Relaxed structures: TiSiO4

In TiSiO4, every Ti atom was replaced by Ge, Zr, Sn or Hf. Each began in the structure of TiSiO4, and the atoms and the lattice relaxed within its symmetry.

HfSiO4 (F-43m), held on the lattice of TiSiO4, relaxed in PBE (VASP):
{"group": "F-43m", "cell": {"a": 7.951}, "sites": [["Hf", "4c", 0.25, 0.25, 0.25], ["O", "16e", 0.1145, 0.1145, 0.3855], ["Si", "4b", 0, 0, 0.5]]}
